Relaxed structures: Zn3P2

In Zn3P2, one Zn atom in 24 (site 3 of 3) was replaced by Ag or Sb. All runs used one cell of 40 atoms, in which the atoms and the lattice relaxed.

Ag substituting for Zn (site 3 of 3) in Zn3P2 (P42/nmc), 1 in 24, relaxed in r2SCAN:
40
Lattice="8.0288 0 0 0 8.0189 0.035 0 0.049 11.3894" pbc="T T T"
P 2.029 5.98 0.057
P 6 5.98 0.057
Zn 1.733 0.006 1.199
Zn 6.296 0.006 1.199
Zn 1.728 3.997 1.338
Zn 6.301 3.997 1.338
Zn 4.014 2.051 1.663
Zn 4.014 6.018 1.696
P 4.014 0.027 2.804
P 0 7.969 2.814
P 0 3.952 2.903
P 4.014 4.028 2.9
Zn 0 1.921 4.025
Zn 0 5.98 4.028
Zn 2.241 8.006 4.386
Zn 5.788 8.006 4.386
Zn 2.327 4.02 4.553
Zn 5.702 4.02 4.553
P 1.9 1.96 5.644
P 6.129 1.96 5.644
P 1.969 6.064 5.722
P 6.059 6.064 5.722
Ag 4.014 2.334 6.915
Zn 4.014 5.789 6.936
Zn 0 2.325 7.02
Zn 0 5.83 7.039
Zn 2.019 0.136 7.375
Zn 6.01 0.136 7.375
P 0 0.041 8.565
P 0 4.056 8.601
P 4.014 4.135 8.609
P 4.014 7.987 8.587
Zn 2.009 4.092 9.768
Zn 6.02 4.092 9.768
Zn 4.014 1.825 10
Zn 4.014 6.215 10.108
Zn 0 1.796 10.165
Zn 0 6.37 10.236
P 2.055 2.084 11.378
P 5.974 2.084 11.378

Ag substituting for Zn (site 3 of 3) in Zn3P2 (P42/nmc), 1 in 24, relaxed in PBEsol:
40
Lattice="7.9638 0 0 0 7.9682 0.0317 0 0.0444 11.2896" pbc="T T T"
P 1.983 5.938 0.076
P 5.981 5.938 0.076
Zn 1.757 0.014 1.22
Zn 6.207 0.014 1.22
Zn 1.737 3.955 1.338
Zn 6.227 3.955 1.338
Zn 3.982 2.103 1.608
Zn 3.982 6.044 1.645
P 3.982 0.096 2.771
P 0 7.868 2.796
P 0 3.86 2.898
P 3.982 4.068 2.859
Zn 0 1.846 4.047
Zn 0 5.896 4.018
Zn 2.193 0.037 4.303
Zn 5.771 0.037 4.303
Zn 2.251 4.011 4.454
Zn 5.713 4.011 4.454
P 1.919 1.995 5.621
P 6.045 1.995 5.621
P 1.967 6.05 5.649
P 5.997 6.05 5.649
Zn 3.982 5.765 6.882
Ag 3.982 2.155 6.981
Zn 0 2.287 6.972
Zn 0 5.834 6.961
Zn 2.006 0.079 7.278
Zn 5.958 0.079 7.278
P 0 0.06 8.478
P 0 4.061 8.517
P 3.982 4.082 8.506
P 3.982 7.861 8.527
Zn 1.999 4.074 9.696
Zn 5.965 4.074 9.696
Zn 3.982 1.806 9.884
Zn 0 1.84 10.036
Zn 3.982 6.108 10.063
Zn 0 6.295 10.092
P 2.037 2.051 11.259
P 5.927 2.051 11.259

Ag substituting for Zn (site 3 of 3) in Zn3P2 (P42/nmc), 1 in 24, relaxed in HSE06:
40
Lattice="8.0652 0 0 0 8.0977 0.0394 0 0.0552 11.4809" pbc="T T T"
P 2.043 6.04 0.058
P 6.023 6.04 0.058
Zn 1.744 8.101 1.245
Zn 6.321 8.101 1.245
Zn 1.734 4.044 1.353
Zn 6.331 4.044 1.353
Zn 4.033 2.067 1.684
Zn 4.033 6.072 1.718
P 4.033 0.022 2.816
P 0 4.005 2.946
P 4.033 4.061 2.918
P 0 8.055 2.85
Zn 0 1.947 4.041
Zn 0 6.052 4.066
Zn 2.248 8.086 4.422
Zn 5.818 8.086 4.422
Zn 2.314 4.066 4.578
Zn 5.752 4.066 4.578
P 1.907 1.98 5.69
P 6.158 1.98 5.69
P 1.978 6.128 5.774
P 6.087 6.128 5.774
Ag 4.033 2.39 6.964
Zn 4.033 5.821 6.997
Zn 0 2.349 7.107
Zn 0 5.876 7.108
Zn 2.03 0.131 7.412
Zn 6.035 0.131 7.412
P 0 0.048 8.621
P 4.033 8.084 8.647
P 0 4.099 8.691
P 4.033 4.168 8.698
Zn 2.017 4.13 9.869
Zn 6.048 4.13 9.869
Zn 4.033 1.845 10.075
Zn 0 1.807 10.242
Zn 4.033 6.292 10.171
Zn 0 6.455 10.325
P 2.061 2.115 11.481
P 6.004 2.115 11.481

Sb substituting for Zn (site 3 of 3) in Zn3P2 (P42/nmc), 1 in 24, relaxed in r2SCAN:
40
Lattice="8.0712 0 0 0 8.0746 0.067 0 0.0974 11.509" pbc="T T T"
P 2.05 2.11 0.021
P 6.021 2.11 0.021
P 2.064 6.12 0.105
P 6.007 6.12 0.105
Zn 1.707 0.059 1.227
Zn 6.365 0.059 1.227
Zn 1.736 4.101 1.322
Zn 6.335 4.101 1.322
Zn 4.036 2.057 1.712
Zn 4.036 6.068 1.772
P 0 0.049 2.826
P 4.036 4.048 2.937
P 0 4.117 2.885
P 4.036 8.097 2.916
Zn 0 2.071 3.933
Zn 0 6.109 4.063
Zn 2.276 8.081 4.477
Zn 5.796 8.081 4.477
Zn 2.309 4.021 4.554
Zn 5.762 4.021 4.554
P 1.789 1.951 5.675
P 6.282 1.951 5.675
P 1.963 6.117 5.785
P 6.108 6.117 5.785
Zn 4.036 5.404 6.705
Sb 4.036 2.634 6.807
Zn 0 5.694 7.066
Zn 0 2.189 7.255
Zn 2.026 7.825 7.623
Zn 6.045 7.825 7.623
P 4.036 0.2 8.602
P 0 4.062 8.722
P 0 8.108 8.748
P 4.036 4.489 8.899
Zn 1.983 4.192 9.922
Zn 6.089 4.192 9.922
Zn 4.036 1.917 10.209
Zn 0 1.793 10.311
Zn 4.036 6.51 10.273
Zn 0 6.548 10.508

Sb substituting for Zn (site 3 of 3) in Zn3P2 (P42/nmc), 1 in 24, relaxed in PBEsol:
40
Lattice="8.015 0 0 0 8.0074 0.0502 0 0.0736 11.3974" pbc="T T T"
P 2.061 6.105 0.122
P 5.954 6.105 0.122
Zn 1.726 0.103 1.239
Zn 6.289 0.103 1.239
Zn 1.766 4.07 1.332
Zn 6.249 4.07 1.332
Zn 4.008 1.901 1.598
Zn 4.008 5.86 1.746
P 0 0.169 2.807
P 4.008 7.898 2.849
P 4.008 3.838 2.905
P 0 4.175 2.854
Zn 0 2.159 3.961
Zn 0 6.157 4.022
Zn 2.227 7.958 4.378
Zn 5.788 7.958 4.378
Zn 2.253 3.931 4.489
Zn 5.762 3.931 4.489
P 1.775 1.856 5.65
P 6.24 1.856 5.65
P 1.934 5.999 5.692
P 6.082 5.999 5.692
Zn 4.008 5.413 6.637
Sb 4.008 2.623 6.747
Zn 0 5.674 7.033
Zn 0 2.101 7.233
Zn 2.01 7.794 7.464
Zn 6.005 7.794 7.464
P 4.008 0.201 8.498
P 0 3.999 8.651
P 0 7.943 8.65
P 4.008 4.474 8.807
Zn 1.966 4.209 9.858
Zn 6.049 4.209 9.858
Zn 4.008 1.994 10.029
Zn 0 1.744 10.183
Zn 4.008 6.499 10.181
Zn 0 6.369 10.387
P 2.032 2.194 11.387
P 5.983 2.194 11.387

Sb substituting for Zn (site 3 of 3) in Zn3P2 (P42/nmc), 1 in 24, relaxed in HSE06:
40
Lattice="8.126 0 0 0 8.1251 0.0791 0 0.1146 11.5914" pbc="T T T"
P 2.068 2.118 0.021
P 6.058 2.118 0.021
P 2.081 6.137 0.117
P 6.045 6.137 0.117
Zn 1.724 0.056 1.231
Zn 6.402 0.056 1.231
Zn 1.745 4.107 1.36
Zn 6.381 4.107 1.36
Zn 4.063 2.076 1.71
Zn 4.063 6.104 1.792
P 0 4.116 2.944
P 0 8.144 2.927
P 4.063 8.151 2.931
P 4.063 4.07 2.962
Zn 0 2.046 3.978
Zn 0 6.127 4.119
Zn 2.291 8.118 4.502
Zn 5.835 8.118 4.502
Zn 2.321 4.05 4.594
Zn 5.805 4.05 4.594
P 1.815 1.948 5.73
P 6.311 1.948 5.73
P 1.971 6.155 5.842
P 6.155 6.155 5.842
Sb 4.063 2.66 6.846
Zn 4.063 5.492 6.794
Zn 0 5.778 7.166
Zn 0 2.236 7.308
Zn 2.036 7.964 7.649
Zn 6.09 7.964 7.649
P 4.063 0.22 8.645
P 0 4.102 8.806
P 0 8.17 8.816
P 4.063 4.494 8.965
Zn 1.995 4.264 10.011
Zn 6.131 4.264 10.011
Zn 4.063 1.973 10.247
Zn 4.063 6.556 10.335
Zn 0 1.843 10.374
Zn 0 6.624 10.608
